Computed properties of BiInTa2Se8 (P2)

The starting structure is that of HfTeSe4 (P2/m), with Hf replaced by equal parts of Bi and Ta and Te replaced by equal parts of In and Ta in one ordered arrangement.

Method
VASP relaxed the cell in PBE+D3(BJ), with PBE PAW potentials (Se, In_d, Ta_pv, Bi_d), a 450 eV cutoff, Gaussian smearing of 0.02 eV. A copy was also relaxed with the machine-learned potential MACE-MPA-0+D3(BJ).

Computing times, on virtual CPUs of a shared server
Method | k-points | One run
PBE+D3(BJ) (VASP) | 4×3×4 | 4.4 min on 2 CPUs
rSCAN (VASP) | 4×3×4 | 3.8 min on 8 CPUs
MACE-MPA-0+D3(BJ) | n/a | under 1 s on 1 CPU
One run is the wall time to compute the 12-atom cell from scratch, at fixed geometry with those k-points, plus any analysis of its bands, orbitals and charges, which differs between methods.

A machine-learned potential finds that this structure, once disturbed, distorts and gains at least 8 meV per atom.

Structure
Monoclinic, P2 (No. 3), with a = 5.857 Å, b = 7.862 Å, c = 6.453 Å, β = 90.9°
Se 2e (0.268, 0.979, 0.680), 2e (0.263, 0.765, 0.182), 2e (0.266, 0.530, 0.665), 2e (0.272, 0.223, 0.138)
In 1a (0, 0.490, 0)
Ta 1a (0, 0.990, 0), 1b (0, 0.766, 1/2)
Bi 1b (0, 0.259, 1/2)

Ta has 6 Se at 2.56 to 2.64 Å; In has 6 Se at 2.70 to 2.89 Å; Bi has 6 Se at 2.84 to 2.93 Å.

Properties
Property | PBE+D3(BJ) | MACE-MPA-0+D3(BJ)
Formation energy (eV/atom) | −0.518 | −0.567
Volume per atom (Å³) | 24.76 | 24.72

It has no band gap in PBE+D3(BJ). Local-orbital optB88-vdW in the program CP2K disagrees on the volume per atom, giving 26.72 Å³.

Stability
At 0 K, MACE-MPA-0+D3(BJ) finds it unstable, with imaginary vibration at the zone centre (down to 26i cm⁻¹).